Relaxed structures: Ag2CdI4

One point defect at a time was put into Ag2CdI4: Ag vacancy; I vacancy. The perfect cell has 35 atoms. Its lattice was held, and the atoms relaxed.

Ag2CdI4 (I-42m), relaxed in r2SCAN:
{"group": "I-42m", "cell": {"a": 6.516, "c": 12.71}, "sites": [["Ag", "4d", 0, 0.5, 0.25], ["Cd", "2a", 0, 0, 0], ["I", "8i", 0.2412, 0.2412, 0.6186]]}

A neutral Ag vacancy in Ag2CdI4 (I-42m), 35-atom cell, relaxed in r2SCAN:
{"group": "I-4", "cell": {"a": 14.571, "c": 12.71}, "sites": [["Ag", "2a", 0, 0, 0], ["Ag", "8g", 0.0976, 0.2961, 0.5052], ["Ag", "8g", 0.1011, 0.3011, 0.9996], ["Cd", "2d", 0, 0.5, 0.75], ["Cd", "8g", 0.1019, 0.8041, 0.2549], ["I", "8g", 0.0446, 0.1442, 0.6235], ["I", "8g", 0.0475, 0.6449, 0.369], ["I", "8g", 0.0518, 0.655, 0.8693], ["I", "8g", 0.0537, 0.1495, 0.13], ["I", "8g", 0.247, 0.7524, 0.6298]]}

A neutral Ag vacancy in Ag2CdI4 (I-42m), 35-atom cell, relaxed in PBEsol:
{"group": "I-4", "cell": {"a": 14.242, "c": 12.463}, "sites": [["Ag", "2a", 0, 0, 0], ["Ag", "8g", 0.0977, 0.2966, 0.5041], ["Ag", "8g", 0.1002, 0.3009, 0.9997], ["Cd", "2d", 0, 0.5, 0.75], ["Cd", "8g", 0.102, 0.8043, 0.2551], ["I", "8g", 0.0422, 0.1431, 0.6207], ["I", "8g", 0.0466, 0.6417, 0.3684], ["I", "8g", 0.0534, 0.6581, 0.8686], ["I", "8g", 0.0569, 0.1482, 0.131], ["I", "8g", 0.2439, 0.7528, 0.6305]]}

A neutral I vacancy in Ag2CdI4 (I-42m), 35-atom cell, relaxed in r2SCAN:
34
Lattice="3.2582 9.7747 -6.3551 -3.2582 -9.7747 -6.3551 -9.7747 3.2582 -6.3551" pbc="T T T"
I -4.661 4.978 -14.249
I -11.392 -1.711 -14.119
Cd -6.507 6.513 -12.771
Cd -5.467 -1.036 -11.522
I -4.86 1.906 -11.406
I -8.4 -1.704 -11.296
I -8.196 4.82 -11.274
I -11.471 -4.738 -11.172
I -1.762 -1.539 -11.227
I -1.741 4.82 -11.163
I -4.894 8.193 -11.155
Ag -9.212 -5.85 -10.076
Ag -7.225 9.237 -10.072
Ag -6.443 -2.975 -9.663
Ag -3.609 0.094 -9.621
Ag -6.506 3.227 -9.573
Ag -9.752 -0.045 -9.5
Ag -3.336 6.455 -9.46
Ag -0.102 3.322 -9.395
I -1.636 8.124 -7.964
I -4.879 -8.052 -7.907
I -8.041 1.54 -7.867
I -1.695 1.494 -7.939
I -5.038 4.923 -7.803
I 1.533 4.984 -7.803
I -4.959 -1.524 -7.664
Cd -3.285 3.214 -6.397
Cd -9.723 3.259 -6.43
Cd -3.259 -3.233 -6.197
I -1.614 4.911 -4.859
I -1.497 -1.54 -4.818
I -4.959 1.579 -4.795
Ag 0.082 3.29 -3.248
Ag -3.202 -0.007 -3.137

A neutral I vacancy in Ag2CdI4 (I-42m), 35-atom cell, relaxed in PBEsol:
34
Lattice="3.1846 9.5538 -6.2313 -3.1846 -9.5538 -6.2313 -9.5538 3.1846 -6.2313" pbc="T T T"
I -4.547 4.773 -13.946
I -11.022 -1.653 -13.722
Cd -6.378 6.36 -12.549
Cd -5.334 -1.016 -11.279
I -8.207 -1.699 -11.052
I -1.807 -1.582 -11.064
I -4.689 1.861 -11.139
I -11.192 -4.608 -10.981
I -8.037 4.692 -11.031
I -1.776 4.705 -10.95
I -4.821 8.059 -10.945
Ag -7.312 8.794 -10
Ag -9.017 -5.763 -9.879
Ag -6.327 -2.993 -9.434
Ag -3.437 0.08 -9.391
Ag -6.351 3.169 -9.373
Ag -9.545 -0.015 -9.327
Ag -0.121 3.241 -9.265
Ag -3.299 6.375 -9.292
I -4.722 -7.768 -7.791
I -1.578 1.425 -7.751
I -1.54 7.913 -7.805
I -7.822 1.47 -7.715
I 1.457 4.891 -7.685
I -4.934 4.854 -7.641
I -4.9 -1.461 -7.541
Cd -9.531 3.166 -6.318
Cd -3.187 3.151 -6.267
Cd -3.213 -3.132 -6.054
I -1.511 4.863 -4.778
I -1.451 -1.442 -4.712
I -4.869 1.494 -4.734
Ag 0.224 3.369 -3.177
Ag -3.118 0.069 -3.043
